Relaxed structures: SiC

One point defect at a time was put into SiC: C vacancy (site 1 of 2); C vacancy (site 2 of 2); C interstitial. The perfect cell has 72 atoms. Its lattice was held, and the atoms relaxed.

A neutral C vacancy (site 1 of 2) in SiC (P63mc), 72-atom cell, spin-polarized, relaxed in r2SCAN:
{"group": "P3m1", "cell": {"a": 9.233, "c": 10.077}, "sites": [["C", "1b", "1/3", "2/3", 0.7501], ["C", "1c", "2/3", "1/3", 0.7496], ["C", "3d", 0.1109, 0.5555, 0.0003], ["C", "3d", 0.111, 0.5555, 0.5008], ["C", "3d", 0.1111, 0.2221, 0.4986], ["C", "3d", 0.1119, 0.2238, 0.0018], ["C", "3d", 0.2225, 0.1112, 0.2495], ["C", "3d", 0.2225, 0.445, 0.2502], ["C", "3d", 0.4443, 0.2222, 0.5005], ["C", "3d", 0.4445, 0.2222, 0.0005], ["C", "3d", 0.5555, 0.1111, 0.2499], ["C", "6e", 0.3321, 0.0005, 0.7502], ["Si", "1a", 0, 0, 0.9413], ["Si", "1b", "1/3", "2/3", 0.9382], ["Si", "1c", "2/3", "1/3", 0.9378], ["Si", "3d", 0.1089, 0.2178, 0.6856], ["Si", "3d", 0.1112, 0.5556, 0.1879], ["Si", "3d", 0.1112, 0.2225, 0.1886], ["Si", "3d", 0.1119, 0.556, 0.6877], ["Si", "3d", 0.2225, 0.445, 0.4379], ["Si", "3d", 0.2225, 0.1112, 0.437], ["Si", "3d", 0.4443, 0.2221, 0.6878], ["Si", "3d", 0.4446, 0.2223, 0.1878], ["Si", "3d", 0.5556, 0.1112, 0.4378], ["Si", "6e", 0, 0.333, 0.9382]]}

A neutral C vacancy (site 1 of 2) in SiC (P63mc), 72-atom cell, spin-polarized, relaxed in PBEsol:
{"group": "P3m1", "cell": {"a": 9.234, "c": 10.076}, "sites": [["C", "1b", "1/3", "2/3", 0.7502], ["C", "1c", "2/3", "1/3", 0.7496], ["C", "3d", 0.1109, 0.5555, 0.0004], ["C", "3d", 0.1109, 0.2219, 0.4989], ["C", "3d", 0.1109, 0.5555, 0.5008], ["C", "3d", 0.1118, 0.2235, 0.0013], ["C", "3d", 0.2224, 0.1112, 0.2495], ["C", "3d", 0.2225, 0.4449, 0.2502], ["C", "3d", 0.4443, 0.2222, 0.5004], ["C", "3d", 0.4445, 0.2222, 0.0005], ["C", "3d", 0.5555, 0.1111, 0.2499], ["C", "6e", 0.332, 0.0005, 0.7502], ["Si", "1a", 0, 0, 0.9402], ["Si", "1b", "1/3", "2/3", 0.9382], ["Si", "1c", "2/3", "1/3", 0.9378], ["Si", "3d", 0.1087, 0.2174, 0.6861], ["Si", "3d", 0.1111, 0.2223, 0.1884], ["Si", "3d", 0.1112, 0.5556, 0.188], ["Si", "3d", 0.112, 0.556, 0.6877], ["Si", "3d", 0.2225, 0.4449, 0.4381], ["Si", "3d", 0.2225, 0.1112, 0.4371], ["Si", "3d", 0.4442, 0.2221, 0.6878], ["Si", "3d", 0.4446, 0.2223, 0.1878], ["Si", "3d", 0.5556, 0.1112, 0.4378], ["Si", "6e", 0.3331, 0, 0.9381]]}

A neutral C vacancy (site 2 of 2) in SiC (P63mc), 72-atom cell, spin-polarized, relaxed in r2SCAN:
{"group": "P3m1", "cell": {"a": 9.233, "c": 10.077}, "sites": [["C", "1a", 0, 0, 0.0004], ["C", "1b", "1/3", "2/3", 0.0004], ["C", "1b", "1/3", "2/3", 0.5008], ["C", "1c", "2/3", "1/3", 0.0004], ["C", "1c", "2/3", "1/3", 0.5004], ["C", "3d", 0.1112, 0.2223, 0.2488], ["C", "3d", 0.1112, 0.5556, 0.25], ["C", "3d", 0.2222, 0.4443, 0.7498], ["C", "3d", 0.2232, 0.1116, 0.7505], ["C", "3d", 0.4445, 0.2222, 0.2499], ["C", "3d", 0.5555, 0.111, 0.7496], ["C", "6e", 0, 0.3335, 0.0006], ["C", "6e", 0.3327, 0.0007, 0.5008], ["Si", "1a", 0, 0, 0.1874], ["Si", "1a", 0, 0, 0.6883], ["Si", "1b", "1/3", "2/3", 0.1877], ["Si", "1b", "1/3", "2/3", 0.6882], ["Si", "1c", "2/3", "1/3", 0.1878], ["Si", "1c", "2/3", "1/3", 0.6877], ["Si", "3d", 0.1091, 0.2183, 0.437], ["Si", "3d", 0.1118, 0.5559, 0.4375], ["Si", "3d", 0.2222, 0.4444, 0.938], ["Si", "3d", 0.2223, 0.1112, 0.9383], ["Si", "3d", 0.4445, 0.2223, 0.4378], ["Si", "3d", 0.5556, 0.1112, 0.9376], ["Si", "6e", 0.3331, 0, 0.6881], ["Si", "6e", 0.3336, 0.0001, 0.1879]]}

A neutral C vacancy (site 2 of 2) in SiC (P63mc), 72-atom cell, spin-polarized, relaxed in PBEsol (doubtful):
{"group": "P3m1", "cell": {"a": 9.234, "c": 10.076}, "sites": [["C", "1a", 0, 0, 0.0007], ["C", "1a", 0, 0, 0.5007], ["C", "1b", "1/3", "2/3", 0.0005], ["C", "1c", "2/3", "1/3", 0.0001], ["C", "1c", "2/3", "1/3", 0.5005], ["C", "3d", 0.1111, 0.2222, 0.2501], ["C", "3d", 0.1117, 0.5558, 0.2508], ["C", "3d", 0.2222, 0.1111, 0.75], ["C", "3d", 0.2223, 0.4447, 0.7481], ["C", "3d", 0.4445, 0.2223, 0.2496], ["C", "3d", 0.5555, 0.111, 0.7497], ["C", "6e", 0, 0.3327, 0.5008], ["C", "6e", 0.0005, 0.3338, 0.0004], ["Si", "1a", 0, 0, 0.1881], ["Si", "1a", 0, 0, 0.6881], ["Si", "1b", "1/3", "2/3", 0.1883], ["Si", "1b", "1/3", "2/3", 0.6825], ["Si", "1c", "2/3", "1/3", 0.1873], ["Si", "1c", "2/3", "1/3", 0.688], ["Si", "3d", 0.111, 0.222, 0.438], ["Si", "3d", 0.1121, 0.5561, 0.4399], ["Si", "3d", 0.2221, 0.1111, 0.938], ["Si", "3d", 0.2225, 0.4451, 0.9373], ["Si", "3d", 0.4452, 0.2226, 0.437], ["Si", "3d", 0.5555, 0.111, 0.9378], ["Si", "6e", 0.0002, 0.3334, 0.1883], ["Si", "6e", 0.3334, 0.0003, 0.6878]]}

A neutral C interstitial in SiC (P63mc), 72-atom cell, spin-polarized, relaxed in r2SCAN:
73
Lattice="9.2327 0 0 -4.6164 7.9958 0 0 0 10.0765" pbc="T T T"
C 6.163 -0.001 0.005
C -1.534 2.659 0.005
C 1.543 2.663 0.008
C 0.01 5.325 0.007
C 3.082 5.328 0.008
C -4.597 7.985 0.048
Si 3.278 0.021 1.756
Si 6.237 5.146 1.756
Si 6.155 0.004 1.892
Si 9.063 0.098 1.927
Si 1.536 2.65 1.892
Si 4.616 2.666 1.881
Si 7.691 2.664 1.892
Si 0.026 5.316 1.898
Si 3.089 5.34 1.892
C -2.617 6.842 2.087
C 3.081 1.744 2.493
C -0.035 1.832 2.533
C 6.149 1.78 2.512
C -1.495 4.388 2.522
C 1.566 4.426 2.517
C 4.647 4.455 2.493
C 0.069 7.097 2.522
C 3.012 7.11 2.533
C -3.527 7.367 2.951
Si -0.026 1.79 4.438
Si 3.062 1.761 4.397
Si 6.141 1.785 4.41
Si 1.541 4.441 4.407
Si -1.552 4.456 4.413
Si 4.623 4.464 4.397
Si -0.019 7.112 4.413
Si 3.053 7.123 4.438
Si -3.178 7.165 4.662
C 6.13 0.011 5.049
C 1.533 2.663 5.038
C 4.597 2.677 5.014
C 7.672 2.682 5.049
C -0.001 5.331 5.03
C 3.077 5.337 5.038
C 3.067 0.005 5.075
C 6.146 5.338 5.075
C 9.132 0.058 5.184
Si 6.154 0.007 6.929
Si 1.536 2.662 6.932
Si 4.609 2.669 6.897
Si 7.687 2.663 6.929
Si 0.002 5.329 6.919
Si 3.079 5.335 6.932
Si 3.085 0.007 6.954
Si 9.191 0.024 7.012
Si 6.152 5.32 6.954
C 4.629 0.905 7.527
C 6.147 3.534 7.527
C 3.076 3.554 7.55
C -1.531 6.214 7.543
C 1.533 0.89 7.577
C 7.667 0.904 7.603
C -0.003 3.553 7.551
C 1.538 6.222 7.551
C 4.612 6.223 7.577
Si 4.655 0.906 9.396
Si 0.004 3.547 9.448
Si 6.16 3.511 9.396
Si 3.082 3.551 9.446
Si -1.519 6.207 9.422
Si 1.546 6.219 9.448
Si 1.559 0.888 9.466
Si 7.698 0.886 9.47
Si 4.626 6.202 9.466
C 3.146 0.018 9.982
C 6.173 5.262 9.982
C 4.624 2.661 10.067

A neutral C interstitial in SiC (P63mc), 72-atom cell, spin-polarized, relaxed in PBEsol (doubtful):
73
Lattice="9.2341 0 0 -4.6171 7.997 0 0 0 10.076" pbc="T T T"
C 6.161 0 0.005
C -1.536 2.661 0.005
C 1.543 2.664 0.008
C 0.009 5.326 0.008
C 3.081 5.329 0.008
C -4.596 7.985 0.045
Si 3.283 0.037 1.75
Si 6.227 5.136 1.75
Si 6.151 0.009 1.891
Si 9.063 0.099 1.917
Si 1.536 2.651 1.893
Si 4.615 2.667 1.881
Si 7.685 2.666 1.891
Si 0.028 5.315 1.898
Si 3.089 5.341 1.893
C -2.628 6.849 2.087
C 3.08 1.746 2.493
C -0.035 1.833 2.534
C 6.147 1.782 2.513
C -1.494 4.399 2.527
C 1.567 4.427 2.517
C 4.645 4.457 2.493
C 0.06 7.092 2.527
C 3.013 7.111 2.534
C -3.518 7.363 2.96
Si -0.02 1.785 4.436
Si 3.06 1.756 4.396
Si 6.143 1.785 4.412
Si 1.544 4.44 4.409
Si -1.551 4.457 4.42
Si 4.627 4.469 4.396
Si -0.018 7.111 4.42
Si 3.061 7.122 4.436
Si -3.18 7.167 4.673
C 6.134 0.009 5.045
C 1.535 2.662 5.037
C 4.596 2.678 5.01
C 7.676 2.681 5.045
C 0.002 5.33 5.031
C 3.079 5.337 5.037
C 3.071 0.001 5.079
C 6.152 5.337 5.079
C 9.129 0.06 5.184
Si 6.157 0.006 6.926
Si 1.537 2.661 6.93
Si 4.61 2.67 6.893
Si 7.69 2.662 6.926
Si 0.004 5.329 6.92
Si 3.081 5.335 6.93
Si 3.088 0.006 6.957
Si 9.192 0.024 7.015
Si 6.156 5.32 6.957
C 4.632 0.906 7.525
C 6.148 3.533 7.525
C 3.077 3.555 7.548
C -1.53 6.214 7.544
C 1.534 0.889 7.576
C 7.667 0.905 7.605
C -0.003 3.553 7.551
C 1.539 6.223 7.551
C 4.614 6.223 7.576
Si 4.659 0.909 9.392
Si 0.004 3.548 9.447
Si 6.159 3.508 9.392
Si 3.082 3.552 9.444
Si -1.518 6.208 9.423
Si 1.546 6.22 9.447
Si 1.558 0.891 9.463
Si 7.697 0.887 9.473
Si 4.625 6.203 9.463
C 3.144 0.019 9.977
C 6.173 5.265 9.977
C 4.622 2.663 10.067
